Relaxed structures: W4Se7Te

Biaxial strain was applied to W4Se7Te in the (0001) plane. Positive strain is tensile. The atoms and the rest of the lattice relaxed, so that the only stress is the imposed one.

W4Se7Te (P3m1), -1% biaxial strain in the (0001) plane, relaxed in PBE+D3(BJ) (VASP):
{"group": "P3m1", "cell": {"a": 3.274, "c": 25.926}, "sites": [["Se", "1a", 0, 0, 0.4459], ["Se", "1a", 0, 0, 0.8089], ["Se", "1a", 0, 0, 0.9392], ["Se", "1b", "1/3", "2/3", 0.0557], ["Se", "1b", "1/3", "2/3", 0.186], ["Se", "1b", "1/3", "2/3", 0.562], ["Se", "1b", "1/3", "2/3", 0.6923], ["Te", "1a", 0, 0, 0.3066], ["W", "1a", 0, 0, 0.1209], ["W", "1a", 0, 0, 0.6272], ["W", "1b", "1/3", "2/3", 0.3812], ["W", "1b", "1/3", "2/3", 0.874]]}

W4Se7Te (P3m1), +1% biaxial strain in the (0001) plane, relaxed in PBE+D3(BJ) (VASP):
{"group": "P3m1", "cell": {"a": 3.34, "c": 25.724}, "sites": [["Se", "1a", 0, 0, 0.4454], ["Se", "1a", 0, 0, 0.8093], ["Se", "1a", 0, 0, 0.9387], ["Se", "1b", "1/3", "2/3", 0.0562], ["Se", "1b", "1/3", "2/3", 0.1856], ["Se", "1b", "1/3", "2/3", 0.5624], ["Se", "1b", "1/3", "2/3", 0.6918], ["Te", "1a", 0, 0, 0.3071], ["W", "1a", 0, 0, 0.1209], ["W", "1a", 0, 0, 0.6272], ["W", "1b", "1/3", "2/3", 0.3812], ["W", "1b", "1/3", "2/3", 0.874]]}

W4Se7Te (P3m1), +2% biaxial strain in the (0001) plane, relaxed in PBE+D3(BJ) (VASP):
{"group": "P3m1", "cell": {"a": 3.373, "c": 25.626}, "sites": [["Se", "1a", 0, 0, 0.4452], ["Se", "1a", 0, 0, 0.8095], ["Se", "1a", 0, 0, 0.9385], ["Se", "1b", "1/3", "2/3", 0.0564], ["Se", "1b", "1/3", "2/3", 0.1854], ["Se", "1b", "1/3", "2/3", 0.5626], ["Se", "1b", "1/3", "2/3", 0.6916], ["Te", "1a", 0, 0, 0.3074], ["W", "1a", 0, 0, 0.1209], ["W", "1a", 0, 0, 0.6272], ["W", "1b", "1/3", "2/3", 0.3812], ["W", "1b", "1/3", "2/3", 0.874]]}

W4Se7Te (P3m1), +2% biaxial strain in the (0001) plane, other dimensions held, relaxed in PBE+D3(BJ) (VASP):
{"group": "P3m1", "cell": {"a": 3.373, "c": 25.822}, "sites": [["Se", "1a", 0, 0, 0.4446], ["Se", "1a", 0, 0, 0.81], ["Se", "1a", 0, 0, 0.9381], ["Se", "1b", "1/3", "2/3", 0.0569], ["Se", "1b", "1/3", "2/3", 0.1851], ["Se", "1b", "1/3", "2/3", 0.563], ["Se", "1b", "1/3", "2/3", 0.6911], ["Te", "1a", 0, 0, 0.3078], ["W", "1a", 0, 0, 0.121], ["W", "1a", 0, 0, 0.6271], ["W", "1b", "1/3", "2/3", 0.3811], ["W", "1b", "1/3", "2/3", 0.8741]]}
